Relaxed structures: RuCoSi4

In RuCoSi4, every Ru atom was replaced by Ni, Ir or Pt. Each began in the structure of RuCoSi4, and the atoms and the lattice relaxed within its symmetry.

IrCoSi4 (R-3m), relaxed in PBE (VASP):
{"group": "R-3m", "cell": {"a": 3.885, "c": 19.55}, "sites": [["Co", "3b", 0, 0, 0.5], ["Ir", "3a", 0, 0, 0], ["Si", "6c", 0, 0, 0.129], ["Si", "6c", 0, 0, 0.3834]]}
